Relaxed structures: Hf2SnGeO8

One point defect at a time was put into Hf2SnGeO8: Ge vacancy; Ge-on-Sn antisite. The perfect cell has 48 atoms. Its lattice was held, and the atoms relaxed.

Hf2SnGeO8 (Pmmm), relaxed in HSE06:
{"group": "Pmmm", "cell": {"a": 3.128, "b": 6.627, "c": 6.748}, "sites": [["Ge", "1d", 0.5, 0, 0.5], ["Hf", "1a", 0, 0, 0], ["Hf", "1g", 0, 0.5, 0.5], ["O", "2o", 0.5, 0.1969, 0], ["O", "2p", 0.5, 0.2909, 0.5], ["O", "2q", 0, 0, 0.318], ["O", "2r", 0, 0.5, 0.1947], ["Sn", "1f", 0.5, 0.5, 0]]}

A neutral Ge vacancy in Hf2SnGeO8 (Pmmm), 48-atom cell, spin-polarized, relaxed in HSE06:
{"group": "Fmmm", "cell": {"a": 12.51, "b": 13.255, "c": 13.495}, "sites": [["Ge", "4a", 0, 0, 0], ["Ge", "8g", 0.2368, 0, 0], ["Hf", "16n", 0.1254, 0, 0.2418], ["Hf", "16o", 0.1223, 0.2472, 0.5], ["O", "8h", 0, 0.1413, 0], ["O", "8h", 0, 0.1588, 0.5], ["O", "16k", 0.25, 0.0988, 0.25], ["O", "16m", 0, 0.0973, 0.256], ["O", "16n", 0.1193, 0, 0.0905], ["O", "16n", 0.1562, 0, 0.402], ["O", "16o", 0.249, 0.1418, 0.5], ["O", "32p", 0.1254, 0.2466, 0.1533], ["Sn", "8c", 0, 0.25, 0.25], ["Sn", "8f", 0.25, 0.25, 0.25]]}

A neutral Ge vacancy in Hf2SnGeO8 (Pmmm), 48-atom cell, spin-polarized, relaxed in PBEsol:
{"group": "Fmmm", "cell": {"a": 12.512, "b": 13.31, "c": 13.508}, "sites": [["Ge", "4a", 0, 0, 0], ["Ge", "8g", 0.2377, 0, 0], ["Hf", "16n", 0.1246, 0, 0.2487], ["Hf", "16o", 0.1222, 0.2451, 0.5], ["O", "8h", 0, 0.1439, 0], ["O", "8h", 0, 0.1556, 0.5], ["O", "16k", 0.25, 0.0987, 0.25], ["O", "16m", 0, 0.0977, 0.257], ["O", "16n", 0.1188, 0, 0.0925], ["O", "16n", 0.161, 0, 0.3995], ["O", "16o", 0.2479, 0.1445, 0], ["O", "32p", 0.1254, 0.247, 0.1526], ["Sn", "8c", 0, 0.25, 0.25], ["Sn", "8f", 0.25, 0.25, 0.25]]}

A neutral Ge vacancy in Hf2SnGeO8 (Pmmm), 48-atom cell, spin-polarized, relaxed in r2SCAN:
{"group": "Fmmm", "cell": {"a": 12.52, "b": 13.288, "c": 13.497}, "sites": [["Ge", "4a", 0, 0, 0], ["Ge", "8g", 0.2371, 0, 0], ["Hf", "16n", 0.1254, 0, 0.2433], ["Hf", "16o", 0.122, 0.2469, 0.5], ["O", "8h", 0, 0.1419, 0], ["O", "8h", 0, 0.158, 0.5], ["O", "16k", 0.25, 0.099, 0.25], ["O", "16m", 0, 0.0974, 0.2567], ["O", "16n", 0.1191, 0, 0.0911], ["O", "16n", 0.1574, 0, 0.4017], ["O", "16o", 0.2492, 0.1421, 0.5], ["O", "32p", 0.1254, 0.2464, 0.1529], ["Sn", "8c", 0, 0.25, 0.25], ["Sn", "8f", 0.25, 0.25, 0.25]]}

A neutral Ge-on-Sn antisite in Hf2SnGeO8 (Pmmm), 48-atom cell, relaxed in HSE06:
{"group": "Fmmm", "cell": {"a": 12.51, "b": 13.255, "c": 13.495}, "sites": [["Ge", "4a", 0, 0, 0], ["Ge", "8c", 0, 0.25, 0.25], ["Ge", "8f", 0.25, 0.25, 0.25], ["Hf", "16n", 0.1243, 0, 0.2486], ["Hf", "16o", 0.1242, 0.2463, 0], ["O", "8h", 0, 0.1436, 0], ["O", "8h", 0, 0.1539, 0.5], ["O", "16k", 0.25, 0.1039, 0.25], ["O", "16m", 0, 0.1049, 0.2518], ["O", "16n", 0.1153, 0, 0.0935], ["O", "16n", 0.1261, 0, 0.4024], ["O", "16o", 0.2479, 0.1517, 0.5], ["O", "32p", 0.1252, 0.2486, 0.159], ["Sn", "4b", 0, 0, 0.5], ["Sn", "8g", 0.2468, 0, 0]]}

A neutral Ge-on-Sn antisite in Hf2SnGeO8 (Pmmm), 48-atom cell, relaxed in PBEsol:
{"group": "Fmmm", "cell": {"a": 12.512, "b": 13.31, "c": 13.508}, "sites": [["Ge", "4a", 0, 0, 0], ["Ge", "8c", 0, 0.25, 0.25], ["Ge", "8f", 0.25, 0.25, 0.25], ["Hf", "16n", 0.1244, 0, 0.2486], ["Hf", "16o", 0.1242, 0.2463, 0], ["O", "8h", 0, 0.1442, 0], ["O", "8h", 0, 0.1543, 0.5], ["O", "16k", 0.25, 0.1032, 0.25], ["O", "16m", 0, 0.1042, 0.2519], ["O", "16n", 0.1151, 0, 0.0941], ["O", "16n", 0.1262, 0, 0.4018], ["O", "16o", 0.2478, 0.1521, 0.5], ["O", "32p", 0.1252, 0.2486, 0.1583], ["Sn", "4b", 0, 0, 0.5], ["Sn", "8g", 0.2467, 0, 0]]}

A neutral Ge-on-Sn antisite in Hf2SnGeO8 (Pmmm), 48-atom cell, relaxed in r2SCAN:
{"group": "Fmmm", "cell": {"a": 12.52, "b": 13.288, "c": 13.497}, "sites": [["Ge", "4a", 0, 0, 0], ["Ge", "8c", 0, 0.25, 0.25], ["Ge", "8f", 0.25, 0.25, 0.25], ["Hf", "16n", 0.1243, 0, 0.2486], ["Hf", "16o", 0.1242, 0.2463, 0], ["O", "8h", 0, 0.1435, 0], ["O", "8h", 0, 0.1539, 0.5], ["O", "16k", 0.25, 0.1038, 0.25], ["O", "16m", 0, 0.1049, 0.2518], ["O", "16n", 0.1151, 0, 0.0938], ["O", "16n", 0.1261, 0, 0.4021], ["O", "16o", 0.2479, 0.1517, 0.5], ["O", "32p", 0.1252, 0.2486, 0.1587], ["Sn", "4b", 0, 0, 0.5], ["Sn", "8g", 0.2467, 0, 0]]}
